Crystal record: CuPtO3 (R-3)

CuPtO3 was modelled from NiPtO3 (R-3) by replacing Ni by Cu.

Structure relaxed by r2SCAN in our DFT code. Also run on that structure: the hybrid HSE06 (our DFT code). Relaxed separately: the machine-learned potential CHGNet 0.3.0.

Computing times, on virtual CPUs of a shared AMD EPYC server
Method | k-points | One run
r2SCAN (our DFT code) | 8×8×8 | 50 s on 1 CPU
r2SCAN (VASP) | 8×8×8 | not given
LAK (VASP) | 8×8×8 | not given
TASK (VASP) | 8×8×8 | not given
HSE06 (our DFT code) | 8×8×8 | 43 s on 8 CPUs
HSE06 (VASP) | 4×4×4 | not given
CHGNet 0.3.0 | n/a | under 1 s on 1 CPU
PBEsol+DMFT (w2dynamics) | 8×8×8 | not given
One run is the wall time to compute the 10-atom cell from scratch, at fixed geometry with those k-points, plus any analysis of its bands, orbitals and charges, which differs between methods. DMFT's k-points and times are for primitive cells, which can have fewer atoms, and one run covers its bands and all the iterations of its loop.

A machine-learned potential finds that this structure, once disturbed, distorts and gains at least 6 meV per atom. HSE06 tends to make a metal's bands too wide and its moments too large, so a GGA is often nearer to measurement. The density of states is a broadened average over interpolated bands, and can be 20% or more from the value at the Fermi level itself.

The crystal is trigonal (R-3). Its primitive cell in JSON:
{"lattice_angstrom": [[2.6077, 1.5056, 4.5355], [-2.6077, 1.5056, 4.5355], [0.0, -3.0111, 4.5355]], "species": ["O", "O", "O", "O", "O", "O", "Cu", "Cu", "Pt", "Pt"], "fractional": [[0.0618, 0.4462, 0.7358], [0.9382, 0.5538, 0.2642], [0.4462, 0.7358, 0.0618], [0.5538, 0.2642, 0.9382], [0.7358, 0.0618, 0.4462], [0.2642, 0.9382, 0.5538], [0.8685, 0.8685, 0.8685], [0.1315, 0.1315, 0.1315], [0.6592, 0.6592, 0.6592], [0.3408, 0.3408, 0.3408]]}

Property | Method and value
Formation energy (eV/atom) | r2SCAN gives −0.568
Volume per atom (Å³) | r2SCAN gives 10.68, CHGNet 0.3.0 gives 11.03
Density of states at E_F (states/eV per atom) | r2SCAN gives 0.81, HSE06 gives 0.52

It has no band gap in r2SCAN, and the states at the Fermi level are mainly Cu d and O p. It has none in HSE06 either. Dynamical mean-field theory (PBEsol+DMFT in w2dynamics; U = 9.4 eV and J = 0.98 eV on Cu d; a static U of 8 eV on O p) describes the paramagnet at 600 K. Such results depend on U and J, and a gap is typically 0.6 eV off. The paramagnet is an insulator, whose states are 22% Cu d just below the gap and 17% just above. It has a gap of about 2.1 eV and unscreened d moments of up to 0.9 μB.

At 0 K, CHGNet 0.3.0 finds almost no stiffness against one strain.